Crystal record: TaRuSi (Cmcm)

This crystal was built from TaCoSi (Cmcm) by replacing Co by Ru.

r2SCAN: meta-GGA DFT (our DFT code), gave the structure
PBEsol: plane-wave DFT (our DFT code), relaxed for itself

Computing times, on virtual CPUs of a shared AMD EPYC server
Method | k-points | One run
r2SCAN (our DFT code) | 12×12×8 | 73 s on 1 CPU
PBEsol (our DFT code) | 12×12×8 | 55 s on 1 CPU
mBEEF (VASP) | 12×12×8 | not given
r2SCAN+rVV10 (our DFT code) | 12×12×8 | 60 s on 1 CPU
HSE06 (our DFT code) | 10×10×7 | 30 s on 8 CPUs
HSEsol+SOC (our DFT code) | 10×10×7 | 1.8 min on 16 CPUs
PBEsol+DMFT (w2dynamics) | 10×10×6 | not given
One run is the wall time to compute the 6-atom cell from scratch, at fixed geometry with those k-points, plus any analysis of its bands, orbitals and charges, which differs between methods. DMFT's k-points and times are for primitive cells, which can have fewer atoms, and one run covers its bands and all the iterations of its loop.

A machine-learned potential finds that this structure, once disturbed, distorts and gains at least 34 meV per atom. The plasma energy is the unscreened one, from the bands' slopes on the Fermi surface, which was sampled on a fine grid of its own, and not on the k-mesh. It is not the plasmon's energy, which is shifted by transitions between bands. Among metals that have been measured, Drude fits to optical data mostly come within 10% of such values for simple and noble metals. They are up to about 40% lower for transition metals and their compounds, and lower still for strongly correlated ones. The mean over directions is a root mean square. Spin-orbit coupling can matter with Ta: in tests on metals with 5d elements, it lowered the plasma energy by 5% typically and 17% at most. The product ρλ of resistivity and mean free path follows from the Fermi surface alone, which was sampled on a fine grid of its own, and not on the k-mesh. It assumes one mean free path λ for all electrons, and gives neither ρ nor λ by itself. The smaller it is, the less resistivity a thin film's or wire's surfaces add. As a guide to real films it is rough: among metals that have been measured, fits to resistivity against thickness match it for some, and are larger for most, at times tenfold. The mean over directions is a harmonic one. Spin-orbit coupling can matter with Ta: in tests on W and Pt, it raised ρλ by 10 to 25%.

The crystal is orthorhombic (Cmcm). Its primitive cell in POSCAR format:
TaRuSi
1.0
1.7986 -4.6229 0
1.7986 4.6229 0
0 0 5.3136
Si Ru Ta
2 2 2
Direct
0.4054 0.5946 0.25
0.5946 0.4054 0.75
0 0 0
0 0 0.5
0.7039 0.2961 0.25
0.2961 0.7039 0.75

Method | Formation energy (eV/atom) | Volume per atom (Å³) | Drude plasma energy (mean over directions), in eV | Resistivity times mean free path, ρλ (mean over directions), in 10⁻¹⁶ Ω m²
r2SCAN | −0.566 | 14.73 | 4.56 | 11.4
PBEsol | −0.568 | 14.58 | 4.46 | 11.0

It has no band gap in r2SCAN, and the states at the Fermi level are mainly Ru d and Ta d. It has none in HSE06 or HSEsol+SOC either. Dynamical mean-field theory (PBEsol+DMFT in w2dynamics; U = 4.7 eV and J = 0.62 eV on Ru d) describes the paramagnet at 600 K. Such results depend on U and J. The paramagnet is a Fermi liquid. It has a mass enhancement of 1.1 and no large unscreened d moment.

A sample of this composition has been made, with a cell that fits Ima2 (“Superconducting properties of the non-centrosymmetric Superconductors TaXSi (X= Re, Ru)”, 2020).

At 0 K, PBEsol finds no imaginary vibration at the zone centre, though the machine-learned potential MACE-MPA-0 finds it unstable, with imaginary vibration in a supercell of 48 atoms (down to 132i cm⁻¹).